Relaxed structures: Zn2Si2PAs3

In Zn2Si2PAs3, a fraction x of the As atoms was replaced by Sb. Every composition used one cell of 8 atoms with 3 of these sites, and the atoms and the lattice relaxed.

Zn2Si2PAs3 (C2), relaxed in PBEsol+D3(BJ) (SIESTA):
{"group": "C2", "cell": {"a": 12.034, "b": 5.532, "c": 5.507, "beta": 116.8}, "sites": [["As", "2a", 0, 0.271, 0], ["As", "4c", 0.25, 0.761, 0.2585], ["P", "2b", 0, 0.7413, 0.5], ["Si", "4c", 0.1233, 0.5148, 0.3787], ["Zn", "4c", 0.1202, 0.999, 0.8597]]}

Zn2Si2PSbAs2 (C2), relaxed in PBEsol (VASP):
{"group": "C2", "cell": {"a": 12.28, "b": 5.649, "c": 5.653, "beta": 116.37}, "sites": [["As", "4c", 0.2499, 0.2626, 0.7405], ["P", "2b", 0, 0.7465, 0.5], ["Sb", "2a", 0, 0.2642, 0], ["Si", "4c", 0.127, 0.5269, 0.3945], ["Zn", "4c", 0.1267, 0.9861, 0.8535]]}

Zn2Si2PSbAs2 (C2), relaxed in HSE06 (VASP):
{"group": "C2", "cell": {"a": 12.298, "b": 5.679, "c": 5.69, "beta": 116.44}, "sites": [["As", "4c", 0.25, 0.7626, 0.2651], ["P", "2b", 0, 0.7417, 0.5], ["Sb", "2a", 0, 0.269, 0], ["Si", "4c", 0.1271, 0.526, 0.3942], ["Zn", "4c", 0.1269, 0.987, 0.8551]]}

Zn2Si2PSbAs2 (C2), relaxed in PBEsol+D3(BJ) (SIESTA):
{"group": "C2", "cell": {"a": 12.215, "b": 5.629, "c": 5.635, "beta": 116.47}, "sites": [["As", "4c", 0.25, 0.2646, 0.7399], ["P", "2b", 0, 0.7454, 0.5], ["Sb", "2a", 0, 0.2628, 0], ["Si", "4c", 0.1266, 0.5271, 0.3922], ["Zn", "4c", 0.1273, 0.9852, 0.8513]]}

Zn2Si2PSb2As (C2), relaxed in PBEsol+D3(BJ) (SIESTA):
{"group": "C2", "cell": {"a": 12.568, "b": 5.777, "c": 5.678, "beta": 116.39}, "sites": [["As", "2a", 0, 0.2761, 0], ["P", "2b", 0, 0.7369, 0.5], ["Sb", "4c", 0.2497, 0.2604, 0.7538], ["Si", "4c", 0.116, 0.5156, 0.3724], ["Zn", "4c", 0.1062, 0.9984, 0.846]]}

Zn2Si2PSb3 (C2), relaxed in PBEsol+D3(BJ) (SIESTA):
{"group": "C2", "cell": {"a": 12.746, "b": 5.871, "c": 5.809, "beta": 116.13}, "sites": [["P", "2b", 0, 0.7416, 0.5], ["Sb", "2a", 0, 0.2685, 0], ["Sb", "4c", 0.2494, 0.2632, 0.7519], ["Si", "4c", 0.1195, 0.5285, 0.387], ["Zn", "4c", 0.1134, 0.9842, 0.8375]]}
